Relaxed structures: NaAgZnO2

In NaAgZnO2 at 7.5 GPa, every Ag atom was replaced by Li, Cu or Au. Each began in the structure of NaAgZnO2, and the atoms and the lattice relaxed at 7.5 GPa within its symmetry.

NaAgZnO2 (I4mm), at 7.5 GPa, relaxed in PBEsol (Quantum ESPRESSO):
{"group": "I4mm", "cell": {"a": 3.271, "c": 12.01}, "sites": [["Ag", "2a", 0, 0, 0.3431], ["Na", "2a", 0, 0, 0.6659], ["O", "2a", 0, 0, 0.1433], ["O", "2a", 0, 0, 0.8496], ["Zn", "2a", 0, 0, 0.9981]]}

NaLiZnO2 (I4mm), at 7.5 GPa, relaxed in PBEsol (Quantum ESPRESSO):
{"group": "I4mm", "cell": {"a": 3.075, "c": 11.912}, "sites": [["Li", "2a", 0, 0, 0.3211], ["Na", "2a", 0, 0, 0.6754], ["O", "2a", 0, 0, 0.1471], ["O", "2a", 0, 0, 0.8554], ["Zn", "2a", 0, 0, 0.001]]}

NaCuZnO2 (I4mm), at 7.5 GPa, relaxed in PBEsol (Quantum ESPRESSO):
{"group": "I4mm", "cell": {"a": 3.085, "c": 11.826}, "sites": [["Cu", "2a", 0, 0, 0.3334], ["Na", "2a", 0, 0, 0.6676], ["O", "2a", 0, 0, 0.1497], ["O", "2a", 0, 0, 0.8489], ["Zn", "2a", 0, 0, 0.0004]]}

NaAuZnO2 (I4mm), at 7.5 GPa, relaxed in PBEsol (Quantum ESPRESSO):
{"group": "I4mm", "cell": {"a": 3.276, "c": 12.056}, "sites": [["Au", "2a", 0, 0, 0.3513], ["Na", "2a", 0, 0, 0.6627], ["O", "2a", 0, 0, 0.1427], ["O", "2a", 0, 0, 0.8459], ["Zn", "2a", 0, 0, 0.9975]]}
